Relaxed structures: KNbO3

A uniaxial stress strained KNbO3 along [11-20]. Positive strain is tensile. Indices refer to the conventional cell of the ordered crystal (R3m). On the cubic axes of the simpler crystal in which K and Nb aren't told apart, [11-20] is of the type <110>. The atoms and the rest of the lattice relaxed, so that the only stress is the imposed one.

KNbO3 (R3m), -0.8% uniaxial strain along [11-20], relaxed in PBE (VASP):
{"group": "Cm", "cell": {"a": 5.723, "b": 5.689, "c": 4.112, "beta": 90.31}, "sites": [["K", "2a", 0.4855, 0.5, 0.0096], ["Nb", "2a", 0.4969, 0, 0.4935], ["O", "2a", 0.4735, 0, 0.0397], ["O", "4b", 0.2188, 0.2511, 0.5318]]}

KNbO3 (R3m), -1.6% uniaxial strain along [11-20], relaxed in PBE (VASP):
{"group": "Cm", "cell": {"a": 5.704, "b": 5.643, "c": 4.156, "beta": 90.32}, "sites": [["K", "2a", 0.4841, 0.5, 0.0067], ["Nb", "2a", 0.4935, 0, 0.4892], ["O", "2a", 0.4757, 0, 0.0434], ["O", "4b", 0.2201, 0.2499, 0.5336]]}

KNbO3 (R3m), -2.4% uniaxial strain along [11-20], relaxed in PBE (VASP) (doubtful):
{"group": "Cm", "cell": {"a": 5.69, "b": 5.597, "c": 4.205, "beta": 90.29}, "sites": [["K", "2a", 0.4827, 0.5, 0.0035], ["Nb", "2a", 0.4898, 0, 0.4853], ["O", "2a", 0.4773, 0, 0.0473], ["O", "4b", 0.2218, 0.2491, 0.5352]]}

KNbO3 (R3m), -2.4% uniaxial strain along [11-20], other dimensions held, relaxed in PBE (VASP):
{"group": "Cm", "cell": {"a": 5.754, "b": 5.597, "c": 4.062, "beta": 90.27}, "sites": [["K", "2a", 0.4849, 0.5, 0.012], ["Nb", "2a", 0.4959, 0, 0.4973], ["O", "2a", 0.473, 0, 0.0351], ["O", "4b", 0.2198, 0.25, 0.531]]}
